Relaxed structures: HfNb2Zr3C3N3

Films of HfNb2Zr3C3N3 with (10-10) faces were cut to different thicknesses. Each has the bulk's composition, and bare surfaces. Indices refer to the conventional cell of the ordered crystal (P31m). On the hexagonal axes of the simpler crystal in which Nb and Hf aren't told apart, (10-10) is of the type {11-20}. The in-plane lattice was held at the bulk's, and all atoms relaxed.

The (10-10) surface of HfNb2Zr3C3N3 (P31m), 4.8 Å film, relaxed in PBE:
12
Lattice="5.4948 0 0 0 5.4876 0 0 0 16.2316" pbc="T T F"
C 0.061 2.731 6.549
N 5.494 0.012 6.644
Zr 3.925 4.151 6.558
Nb 1.502 1.401 6.723
Hf 4.485 1.377 8.116
C 2.699 2.687 8.116
Zr 1 4.118 8.116
N 2.821 5.41 8.116
Nb 1.502 1.401 9.509
N 5.494 0.012 9.588
C 0.061 2.731 9.683
Zr 3.925 4.151 9.673

The (10-10) surface of HfNb2Zr3C3N3 (P31m), 9.5 Å film, relaxed in PBE:
24
Lattice="5.4948 0 0 0 5.4876 0 0 0 20.9902" pbc="T T F"
Zr 3.936 4.125 6.485
C 0.05 2.732 6.59
Nb 1.554 1.391 6.749
N 5.488 5.485 6.712
N 2.75 0 8.043
C 2.716 2.705 8.022
Hf 4.536 1.373 8.129
Zr 0.956 4.098 8.107
Nb 1.794 1.424 9.703
Zr 3.692 4.088 9.657
N 5.48 0.046 9.777
C 0.017 2.714 9.755
N 2.733 0.046 11.213
C 2.764 2.714 11.235
Nb 4.542 1.424 11.288
Zr 0.945 4.088 11.333
N 0.003 0 12.947
Hf 1.788 1.373 12.861
Zr 3.703 4.098 12.883
C 5.464 2.705 12.968
Nb 4.301 1.391 14.242
N 2.74 5.485 14.278
C 2.797 2.732 14.4
Zr 1.188 4.125 14.505

The (10-10) surface of HfNb2Zr3C3N3 (P31m), 14.3 Å film, relaxed in PBE:
36
Lattice="5.4948 0 0 0 5.4876 0 0 0 25.7488" pbc="T T F"
Zr 3.94 4.114 6.49
C 0.058 2.724 6.587
Nb 1.559 1.379 6.75
N 5.492 5.478 6.711
C 2.725 2.701 8.024
Hf 4.54 1.365 8.129
Zr 0.963 4.089 8.102
N 2.751 5.485 8.054
Nb 1.803 1.421 9.708
C 0.016 2.706 9.744
Zr 3.69 4.089 9.663
N 5.487 0.045 9.763
N 2.742 0.047 11.26
Nb 4.562 1.441 11.293
C 2.758 2.717 11.252
Zr 0.923 4.091 11.301
N 5.469 0.049 12.874
Hf 1.823 1.389 12.874
C 5.45 2.717 12.874
Zr 3.642 4.097 12.874
Zr 0.923 4.091 14.448
N 2.742 0.047 14.489
Nb 4.562 1.441 14.456
C 2.758 2.717 14.496
N 5.487 0.045 15.986
Nb 1.803 1.421 16.041
C 0.016 2.706 16.004
Zr 3.69 4.089 16.085
Hf 4.54 1.365 17.62
Zr 0.963 4.089 17.646
C 2.725 2.701 17.725
N 2.751 5.485 17.695
Nb 1.559 1.379 18.999
N 5.492 5.478 19.038
C 0.058 2.724 19.162
Zr 3.94 4.114 19.259
